Relaxed structures: Hf5Ti3Mo6

In Hf5Ti3Mo6, every Mo atom was replaced by Cr, Ta or W. Each began in the structure of Hf5Ti3Mo6, and the atoms and the lattice relaxed within its symmetry.

Hf5Ti3Cr6 (Pm), relaxed in PBEsol:
{"group": "Pm", "cell": {"a": 7.112, "b": 3.105, "c": 10.103, "beta": 99.42}, "sites": [["Cr", "1a", 0.4505, 0, 0.1781], ["Cr", "1a", 0.5555, 0, 0.8297], ["Cr", "1a", 0.9928, 0, 0.9883], ["Cr", "1b", 0.0143, 0.5, 0.4783], ["Cr", "1b", 0.4451, 0.5, 0.6629], ["Cr", "1b", 0.5552, 0.5, 0.3416], ["Hf", "1a", 0.1381, 0, 0.6916], ["Hf", "1a", 0.7089, 0, 0.5655], ["Hf", "1b", 0.1417, 0.5, 0.2035], ["Hf", "1b", 0.2909, 0.5, 0.9359], ["Hf", "1b", 0.7105, 0.5, 0.0688], ["Ti", "1a", 0.293, 0, 0.4357], ["Ti", "1a", 0.8542, 0, 0.3104], ["Ti", "1b", 0.8494, 0.5, 0.8096]]}

Hf5Ti3Ta6 (Pm), relaxed in PBEsol:
{"group": "Pm", "cell": {"a": 7.433, "b": 4.562, "c": 8.34, "beta": 112.11}, "sites": [["Hf", "1a", 0.168, 0, 0.6962], ["Hf", "1a", 0.7353, 0, 0.5666], ["Hf", "1b", 0.1262, 0.5, 0.2272], ["Hf", "1b", 0.2554, 0.5, 0.9325], ["Hf", "1b", 0.693, 0.5, 0.0795], ["Ta", "1a", 0.0108, 0, 0.9918], ["Ta", "1a", 0.4419, 0, 0.1442], ["Ta", "1a", 0.5911, 0, 0.85], ["Ta", "1b", 0.4194, 0.5, 0.644], ["Ta", "1b", 0.5504, 0.5, 0.3582], ["Ta", "1b", 0.9744, 0.5, 0.5], ["Ti", "1a", 0.3199, 0, 0.4244], ["Ti", "1a", 0.8837, 0, 0.2882], ["Ti", "1b", 0.8304, 0.5, 0.7972]]}

Hf5Ti3W6 (Pm), relaxed in PBEsol:
{"group": "Pm", "cell": {"a": 7.162, "b": 4.574, "c": 7.95, "beta": 111.47}, "sites": [["Hf", "1a", 0.1377, 0, 0.7053], ["Hf", "1a", 0.7046, 0, 0.5688], ["Hf", "1b", 0.1431, 0.5, 0.2217], ["Hf", "1b", 0.2855, 0.5, 0.9301], ["Hf", "1b", 0.7136, 0.5, 0.0699], ["Ti", "1a", 0.293, 0, 0.4303], ["Ti", "1a", 0.8699, 0, 0.2909], ["Ti", "1b", 0.8603, 0.5, 0.7849], ["W", "1a", 0.4395, 0, 0.1502], ["W", "1a", 0.5698, 0, 0.8573], ["W", "1a", 0.9887, 0, 0.9959], ["W", "1b", 0.438, 0.5, 0.643], ["W", "1b", 0.5692, 0.5, 0.3561], ["W", "1b", 0.9869, 0.5, 0.4956]]}

Hf5Ti3Ta6 (Pm), held on the lattice of Hf5Ti3Mo6, relaxed in r2SCAN:
{"group": "Pm", "cell": {"a": 7.401, "b": 4.54, "c": 7.933, "beta": 110.85}, "sites": [["Hf", "1a", 0.164, 0, 0.6911], ["Hf", "1a", 0.7314, 0, 0.5641], ["Hf", "1b", 0.1287, 0.5, 0.2315], ["Hf", "1b", 0.2597, 0.5, 0.9325], ["Hf", "1b", 0.7021, 0.5, 0.0852], ["Ta", "1a", 0.0084, 0, 0.9909], ["Ta", "1a", 0.4377, 0, 0.1386], ["Ta", "1a", 0.5881, 0, 0.8521], ["Ta", "1b", 0.4228, 0.5, 0.647], ["Ta", "1b", 0.5502, 0.5, 0.3599], ["Ta", "1b", 0.9696, 0.5, 0.5035], ["Ti", "1a", 0.3176, 0, 0.419], ["Ti", "1a", 0.8856, 0, 0.2871], ["Ti", "1b", 0.8341, 0.5, 0.7974]]}

Hf5Ti3Ta6 (Pm), held on the lattice of Hf5Ti3Mo6, relaxed in PBEsol:
{"group": "Pm", "cell": {"a": 7.246, "b": 4.532, "c": 7.868, "beta": 111.04}, "sites": [["Hf", "1a", 0.16, 0, 0.6959], ["Hf", "1a", 0.7275, 0, 0.5666], ["Hf", "1b", 0.1326, 0.5, 0.2286], ["Hf", "1b", 0.2629, 0.5, 0.9301], ["Hf", "1b", 0.705, 0.5, 0.0813], ["Ta", "1a", 0.006, 0, 0.9929], ["Ta", "1a", 0.4367, 0, 0.1412], ["Ta", "1a", 0.5862, 0, 0.8548], ["Ta", "1b", 0.4233, 0.5, 0.6449], ["Ta", "1b", 0.5545, 0.5, 0.3591], ["Ta", "1b", 0.9753, 0.5, 0.5022], ["Ti", "1a", 0.3117, 0, 0.422], ["Ti", "1a", 0.8805, 0, 0.2869], ["Ti", "1b", 0.8378, 0.5, 0.7935]]}
